Relaxed structures: Na2HgO2

In Na2HgO2, every Hg atom was replaced by Be, Cu or Pb. Each began in the structure of Na2HgO2, and the atoms and the lattice relaxed within its symmetry.

Na2HgO2 (I4/mmm), relaxed in PBE (CP2K):
{"group": "I4/mmm", "cell": {"a": 3.463, "c": 13.47}, "sites": [["Hg", "2a", 0, 0, 0], ["Na", "4e", 0, 0, 0.3251], ["O", "4e", 0, 0, 0.1494]]}

Na2PbO2 (I4/mmm), unstable to distortion according to a learned potential, relaxed in PBE (CP2K):
{"group": "I4/mmm", "cell": {"a": 3.437, "c": 14.402}, "sites": [["Na", "4e", 0, 0, 0.3198], ["O", "4e", 0, 0, 0.1525], ["Pb", "2a", 0, 0, 0]]}

Na2PbO2 (I4/mmm), held on the lattice of Na2HgO2, relaxed in PBEsol (Quantum ESPRESSO):
{"group": "I4/mmm", "cell": {"a": 3.407, "c": 13.303}, "sites": [["Na", "4e", 0, 0, 0.3236], ["O", "4e", 0, 0, 0.1572], ["Pb", "2a", 0, 0, 0]]}
